Relaxed structures: Pt2Bi

Biaxial strain was applied to Pt2Bi in the (100) plane. Positive strain is tensile. The atoms and the rest of the lattice relaxed, so that the only stress is the imposed one.

Pt2Bi (P4/nmm), -1% biaxial strain in the (100) plane, relaxed in PBE (VASP):
{"group": "Pmmn", "origin": 2, "cell": {"a": 3.976, "b": 4.086, "c": 7.386}, "sites": [["Bi", "2b", 0.25, 0.75, 0.6568], ["Pt", "2a", 0.25, 0.25, 0.0047], ["Pt", "2b", 0.25, 0.75, 0.2609]]}

Pt2Bi (P4/nmm), -0.5% biaxial strain in the (100) plane, relaxed in PBE (VASP):
{"group": "Pmmn", "origin": 2, "cell": {"a": 3.996, "b": 4.05, "c": 7.423}, "sites": [["Bi", "2b", 0.25, 0.75, 0.6561], ["Pt", "2a", 0.25, 0.25, 0.0024], ["Pt", "2b", 0.25, 0.75, 0.2604]]}

Pt2Bi (P4/nmm), +0.5% biaxial strain in the (100) plane, relaxed in PBE (VASP):
{"group": "Pmmn", "origin": 2, "cell": {"a": 3.981, "b": 4.036, "c": 7.498}, "sites": [["Bi", "2b", 0.25, 0.75, 0.6548], ["Pt", "2a", 0.25, 0.25, 0.0023], ["Pt", "2b", 0.25, 0.75, 0.2593]]}

Pt2Bi (P4/nmm), +1% biaxial strain in the (100) plane, relaxed in PBE (VASP):
{"group": "Pmmn", "origin": 2, "cell": {"a": 3.946, "b": 4.056, "c": 7.535}, "sites": [["Bi", "2b", 0.25, 0.75, 0.6542], ["Pt", "2a", 0.25, 0.25, 0.0048], ["Pt", "2b", 0.25, 0.75, 0.2589]]}

Pt2Bi (P4/nmm), +1% biaxial strain in the (100) plane, other dimensions held, relaxed in PBE (VASP):
{"group": "Pmmn", "origin": 2, "cell": {"a": 4.016, "b": 4.056, "c": 7.535}, "sites": [["Bi", "2b", 0.25, 0.75, 0.6557], ["Pt", "2a", 0.25, 0.25, 0.0017], ["Pt", "2b", 0.25, 0.75, 0.2582]]}
